Relaxed structures: La3Au

In La3Au, every Au atom was replaced by Ag, Pt or Hg. Each began in the structure of La3Au, and the atoms and the lattice relaxed within its symmetry.

La3Ag (P63/mmc), unstable to distortion according to a learned potential, relaxed in PBEsol (VASP):
{"group": "P6_3/mmc", "cell": {"a": 7.157, "c": 5.199}, "sites": [["Ag", "2d", "1/3", "2/3", 0.75], ["La", "6h", 0.1775, 0.355, 0.25]]}

La3Hg (P63/mmc), unstable to distortion according to a learned potential, relaxed in PBEsol (VASP):
{"group": "P6_3/mmc", "cell": {"a": 7.093, "c": 5.464}, "sites": [["Hg", "2d", "1/3", "2/3", 0.75], ["La", "6h", 0.1784, 0.3569, 0.25]]}
